Relaxed structures: NbRu3

In NbRu3, one Nb atom in 8 was replaced by Cd or In. All runs used one cell of 32 atoms, in which the atoms and the lattice relaxed.

Cd substituting for Nb in NbRu3 (Pm-3m), 1 in 8, relaxed in r2SCAN:
{"group": "Pm-3m", "cell": {"a": 7.751}, "sites": [["Cd", "1a", 0, 0, 0], ["Nb", "1b", 0.5, 0.5, 0.5], ["Nb", "3c", 0, 0.5, 0.5], ["Nb", "3d", 0, 0, 0.5], ["Ru", "12i", 0, 0.252, 0.252], ["Ru", "12j", 0.25, 0.25, 0.5]]}

Cd substituting for Nb in NbRu3 (Pm-3m), 1 in 8, relaxed in PBEsol:
{"group": "Pm-3m", "cell": {"a": 7.71}, "sites": [["Cd", "1a", 0, 0, 0], ["Nb", "1b", 0.5, 0.5, 0.5], ["Nb", "3c", 0, 0.5, 0.5], ["Nb", "3d", 0, 0, 0.5], ["Ru", "12i", 0, 0.2519, 0.2519], ["Ru", "12j", 0.2498, 0.2498, 0.5]]}

Cd substituting for Nb in NbRu3 (Pm-3m), 1 in 8, relaxed in r2SCAN+SOC:
{"group": "Pm-3m", "cell": {"a": 7.751}, "sites": [["Cd", "1a", 0, 0, 0], ["Nb", "1b", 0.5, 0.5, 0.5], ["Nb", "3c", 0, 0.5, 0.5], ["Nb", "3d", 0, 0, 0.5], ["Ru", "12i", 0, 0.2517, 0.2517], ["Ru", "12j", 0.25, 0.25, 0.5]]}

Cd substituting for Nb in NbRu3 (Pm-3m), 1 in 8, relaxed in HSE06:
{"group": "Pm-3m", "cell": {"a": 7.704}, "sites": [["Cd", "1a", 0, 0, 0], ["Nb", "1b", 0.5, 0.5, 0.5], ["Nb", "3c", 0, 0.5, 0.5], ["Nb", "3d", 0, 0, 0.5], ["Ru", "12i", 0, 0.2521, 0.2521], ["Ru", "12j", 0.25, 0.25, 0.5]]}

In substituting for Nb in NbRu3 (Pm-3m), 1 in 8, relaxed in r2SCAN:
{"group": "Pm-3m", "cell": {"a": 7.756}, "sites": [["In", "1a", 0, 0, 0], ["Nb", "1b", 0.5, 0.5, 0.5], ["Nb", "3c", 0, 0.5, 0.5], ["Nb", "3d", 0, 0, 0.5], ["Ru", "12i", 0, 0.2529, 0.2529], ["Ru", "12j", 0.2498, 0.2498, 0.5]]}

In substituting for Nb in NbRu3 (Pm-3m), 1 in 8, relaxed in PBEsol:
{"group": "Pm-3m", "cell": {"a": 7.716}, "sites": [["In", "1a", 0, 0, 0], ["Nb", "1b", 0.5, 0.5, 0.5], ["Nb", "3c", 0, 0.5, 0.5], ["Nb", "3d", 0, 0, 0.5], ["Ru", "12i", 0, 0.253, 0.253], ["Ru", "12j", 0.2496, 0.2496, 0.5]]}

In substituting for Nb in NbRu3 (Pm-3m), 1 in 8, relaxed in r2SCAN+SOC:
{"group": "Pm-3m", "cell": {"a": 7.756}, "sites": [["In", "1a", 0, 0, 0], ["Nb", "1b", 0.5, 0.5, 0.5], ["Nb", "3c", 0, 0.5, 0.5], ["Nb", "3d", 0, 0, 0.5], ["Ru", "12i", 0, 0.2528, 0.2528], ["Ru", "12j", 0.2497, 0.2497, 0.5]]}

In substituting for Nb in NbRu3 (Pm-3m), 1 in 8, relaxed in HSE06:
{"group": "Pm-3m", "cell": {"a": 7.708}, "sites": [["In", "1a", 0, 0, 0], ["Nb", "1b", 0.5, 0.5, 0.5], ["Nb", "3c", 0, 0.5, 0.5], ["Nb", "3d", 0, 0, 0.5], ["Ru", "12i", 0, 0.2529, 0.2529], ["Ru", "12j", 0.2498, 0.2498, 0.5]]}
